Relaxed structures: TiO2

Biaxial strain was applied to TiO2 in the (110) plane. Positive strain is tensile. The atoms and the rest of the lattice relaxed, so that the only stress is the imposed one.

TiO2 (I41/amd), relaxed in RPBE (SIESTA):
{"group": "I4_1/amd", "origin": 2, "cell": {"a": 3.819, "c": 9.813}, "sites": [["O", "8e", 0, 0.25, 0.1692], ["Ti", "4b", 0, 0.25, 0.375]]}

TiO2 (I41/amd), -1% biaxial strain in the (110) plane, relaxed in RPBE (SIESTA):
{"group": "Fddd", "origin": 2, "cell": {"a": 5.348, "b": 5.46, "c": 9.714}, "sites": [["O", "16g", 0.125, 0.125, 0.4181], ["Ti", "8b", 0.125, 0.125, 0.625]]}

TiO2 (I41/amd), -0.5% biaxial strain in the (110) plane, relaxed in PBEsol (VASP):
{"group": "Fddd", "origin": 2, "cell": {"a": 5.31, "b": 5.365, "c": 9.516}, "sites": [["O", "16g", 0.125, 0.125, 0.4169], ["Ti", "8b", 0.125, 0.125, 0.625]]}

TiO2 (I41/amd), -0.5% biaxial strain in the (110) plane, relaxed in RPBE (SIESTA):
{"group": "Fddd", "origin": 2, "cell": {"a": 5.375, "b": 5.431, "c": 9.763}, "sites": [["O", "16g", 0.125, 0.125, 0.4187], ["Ti", "8b", 0.125, 0.125, 0.625]]}

TiO2 (I41/amd), +0.5% biaxial strain in the (110) plane, relaxed in PBEsol (VASP):
{"group": "Fddd", "origin": 2, "cell": {"a": 5.307, "b": 5.363, "c": 9.611}, "sites": [["O", "16g", 0.125, 0.125, 0.3319], ["Ti", "8a", 0.125, 0.125, 0.125]]}

TiO2 (I41/amd), +0.5% biaxial strain in the (110) plane, relaxed in RPBE (SIESTA):
{"group": "Fddd", "origin": 2, "cell": {"a": 5.372, "b": 5.429, "c": 9.861}, "sites": [["O", "16g", 0.125, 0.125, 0.3303], ["Ti", "8a", 0.125, 0.125, 0.125]]}

TiO2 (I41/amd), +1% biaxial strain in the (110) plane, relaxed in PBEsol (VASP):
{"group": "Fddd", "origin": 2, "cell": {"a": 5.278, "b": 5.39, "c": 9.659}, "sites": [["O", "16g", 0.125, 0.125, 0.3313], ["Ti", "8a", 0.125, 0.125, 0.125]]}

TiO2 (I41/amd), +1% biaxial strain in the (110) plane, relaxed in RPBE (SIESTA):
{"group": "Fddd", "origin": 2, "cell": {"a": 5.342, "b": 5.456, "c": 9.911}, "sites": [["O", "16g", 0.125, 0.125, 0.3297], ["Ti", "8a", 0.125, 0.125, 0.125]]}

TiO2 (I41/amd), +1% biaxial strain in the (110) plane, other dimensions held, relaxed in PBEsol (VASP):
{"group": "Fddd", "origin": 2, "cell": {"a": 5.336, "b": 5.39, "c": 9.659}, "sites": [["O", "16g", 0.125, 0.125, 0.3313], ["Ti", "8a", 0.125, 0.125, 0.125]]}

TiO2 (I41/amd), +1% biaxial strain in the (110) plane, other dimensions held, relaxed in RPBE (SIESTA):
{"group": "Fddd", "origin": 2, "cell": {"a": 5.402, "b": 5.456, "c": 9.911}, "sites": [["O", "16g", 0.125, 0.125, 0.3297], ["Ti", "8a", 0.125, 0.125, 0.125]]}
